Relaxed structures: Sc3Pd12Sn

One point defect at a time was put into Sc3Pd12Sn: Pd vacancy (site 3 of 5); Pd vacancy (site 4 of 5); Pd vacancy (site 5 of 5). The perfect cell has 32 atoms. Its lattice was held, and the atoms relaxed.

A neutral Pd vacancy (site 3 of 5) in Sc3Pd12Sn (P4/mmm), 32-atom cell, relaxed in r2SCAN:
{"group": "I4mm", "cell": {"a": 5.64, "c": 31.729}, "sites": [["Pd", "2a", 0, 0, 0.0011], ["Pd", "2a", 0, 0, 0.2487], ["Pd", "2a", 0, 0, 0.375], ["Pd", "2a", 0, 0, 0.5011], ["Pd", "2a", 0, 0, 0.6248], ["Pd", "2a", 0, 0, 0.7491], ["Pd", "2a", 0, 0, 0.8751], ["Pd", "8c", 0.2475, 0.2475, 0.1856], ["Pd", "8c", 0.2476, 0.2476, 0.0636], ["Pd", "8c", 0.2498, 0.2498, 0.4381], ["Pd", "8c", 0.2499, 0.2499, 0.3126], ["Sc", "4b", 0, 0.5, 0.0002], ["Sc", "4b", 0, 0.5, 0.1244], ["Sc", "4b", 0, 0.5, 0.3757], ["Sn", "4b", 0, 0.5, 0.25]]}

A neutral Pd vacancy (site 3 of 5) in Sc3Pd12Sn (P4/mmm), 32-atom cell, relaxed in PBEsol:
{"group": "I4mm", "cell": {"a": 5.593, "c": 31.531}, "sites": [["Pd", "2a", 0, 0, 0.0009], ["Pd", "2a", 0, 0, 0.2489], ["Pd", "2a", 0, 0, 0.375], ["Pd", "2a", 0, 0, 0.501], ["Pd", "2a", 0, 0, 0.6248], ["Pd", "2a", 0, 0, 0.7492], ["Pd", "2a", 0, 0, 0.8752], ["Pd", "8c", 0.2478, 0.2478, 0.0634], ["Pd", "8c", 0.2478, 0.2478, 0.1857], ["Pd", "8c", 0.2497, 0.2497, 0.4381], ["Pd", "8c", 0.25, 0.25, 0.3127], ["Sc", "4b", 0, 0.5, 0.0002], ["Sc", "4b", 0, 0.5, 0.1243], ["Sc", "4b", 0, 0.5, 0.3758], ["Sn", "4b", 0, 0.5, 0.2499]]}

A neutral Pd vacancy (site 4 of 5) in Sc3Pd12Sn (P4/mmm), 32-atom cell, relaxed in r2SCAN:
31
Lattice="-3.9881 3.9881 0 -3.9881 -3.9881 0 3.9881 0 15.8647" pbc="T T T"
Sc -3.988 -3.953 0.026
Pd -5.964 -1.994 0.048
Pd -2.013 -1.994 0.048
Sc -3.988 -0.035 0.026
Pd -5.982 0 1.977
Pd -1.994 0 1.977
Pd -3.988 1.994 1.976
Pd -2.008 -1.994 3.921
Sc -3.988 -0.036 3.915
Sc 0 0.036 3.915
Pd -1.981 1.994 3.921
Pd -3.988 -1.994 5.911
Pd -5.982 0 5.898
Pd -1.994 0 5.898
Pd -3.988 1.994 5.891
Pd -1.984 -1.994 7.913
Sn -3.988 0.002 7.926
Sn 0 -0.002 7.926
Pd -2.004 1.994 7.913
Pd 0 -1.994 9.94
Pd -1.994 0 9.929
Pd 1.994 0 9.929
Pd 0 1.994 9.92
Pd -1.999 -1.994 11.915
Sc -3.988 -0.004 11.931
Sc 0 0.004 11.931
Pd -1.989 1.994 11.915
Pd 0 -1.994 13.914
Pd -1.994 0 13.924
Pd 1.994 0 13.924
Pd 0 1.994 13.931

A neutral Pd vacancy (site 4 of 5) in Sc3Pd12Sn (P4/mmm), 32-atom cell, relaxed in PBEsol:
31
Lattice="-3.9551 3.9551 0 -3.9551 -3.9551 0 3.9551 0 15.7653" pbc="T T T"
Sc -3.955 -3.914 0.032
Pd -1.985 -1.978 0.043
Sc -3.955 -0.041 0.032
Pd -1.97 1.978 0.043
Pd -5.933 0 1.963
Pd -1.978 0 1.963
Pd -3.955 1.978 1.963
Pd -1.98 -1.978 3.899
Sc -3.955 -0.042 3.88
Sc 0 0.042 3.88
Pd -1.975 1.978 3.899
Pd -3.955 -1.978 5.868
Pd -5.933 0 5.857
Pd -1.978 0 5.857
Pd -3.955 1.978 5.857
Pd -1.971 -1.978 7.864
Sn -3.955 0.002 7.875
Sn 0 -0.002 7.875
Pd -1.984 1.978 7.864
Pd 0 -1.978 9.88
Pd -1.978 0 9.871
Pd 1.978 0 9.871
Pd 0 1.978 9.864
Pd -1.982 -1.978 11.842
Pd -1.973 1.978 11.842
Sc -3.955 -0.004 11.86
Sc 0 0.004 11.86
Pd 0 -1.978 13.829
Pd -1.978 0 13.839
Pd 1.978 0 13.839
Pd 0 1.978 13.84

A neutral Pd vacancy (site 5 of 5) in Sc3Pd12Sn (P4/mmm), 32-atom cell, relaxed in r2SCAN:
31
Lattice="-3.9881 3.9881 0 -3.9881 -3.9881 0 3.9881 0 15.8647" pbc="T T T"
Pd -1.991 -1.994 0.018
Sc -3.988 0.005 0.01
Pd -1.997 1.994 0.018
Sc -3.988 3.983 0.01
Pd -3.988 -1.994 2.013
Pd -5.982 0 2.012
Pd -1.994 0 2.012
Pd -3.988 1.994 2.014
Pd -2.001 -1.994 4.007
Sc -3.988 -0.036 3.975
Sc 0 0.036 3.975
Pd -1.987 1.994 4.007
Pd -5.982 0 5.934
Pd -1.994 0 5.934
Pd -3.988 1.994 5.968
Pd -2.099 -1.994 7.871
Sn -3.988 0.002 7.91
Sn 0 -0.002 7.91
Pd -1.889 1.994 7.871
Pd 0 -1.994 9.856
Pd -1.994 0 9.889
Pd 1.994 0 9.889
Pd 0 1.994 9.938
Pd -1.974 -1.994 11.878
Sc -3.988 0 11.916
Sc 0 0 11.916
Pd -2.014 1.994 11.878
Pd 0 -1.994 13.901
Pd -1.994 0 13.887
Pd 1.994 0 13.887
Pd 0 1.994 13.875

A neutral Pd vacancy (site 5 of 5) in Sc3Pd12Sn (P4/mmm), 32-atom cell, relaxed in PBEsol:
31
Lattice="-3.9551 3.9551 0 -3.9551 -3.9551 0 3.9551 0 15.7653" pbc="T T T"
Pd -1.975 -1.978 0.017
Sc -3.955 0.005 0.009
Pd -1.98 1.978 0.017
Sc -3.955 3.951 0.009
Pd -3.955 -1.978 1.997
Pd -5.933 0 1.997
Pd -1.978 0 1.997
Pd -3.955 1.978 1.996
Sc -3.955 -0.039 3.95
Sc 0 0.039 3.95
Pd -1.978 -1.978 3.977
Pd -1.978 1.978 3.977
Pd -5.933 0 5.895
Pd -1.978 0 5.895
Pd -3.955 1.978 5.92
Pd -2.053 -1.978 7.83
Pd -1.903 1.978 7.83
Sn -3.955 -0.01 7.852
Sn 0 0.01 7.852
Pd 0 -1.978 9.812
Pd -1.978 0 9.832
Pd 1.978 0 9.832
Pd 0 1.978 9.867
Pd -1.964 -1.978 11.806
Sc -3.955 0.001 11.843
Sc 0 -0.001 11.843
Pd -1.991 1.978 11.806
Pd 0 -1.978 13.813
Pd -1.978 0 13.802
Pd 1.978 0 13.802
Pd 0 1.978 13.792
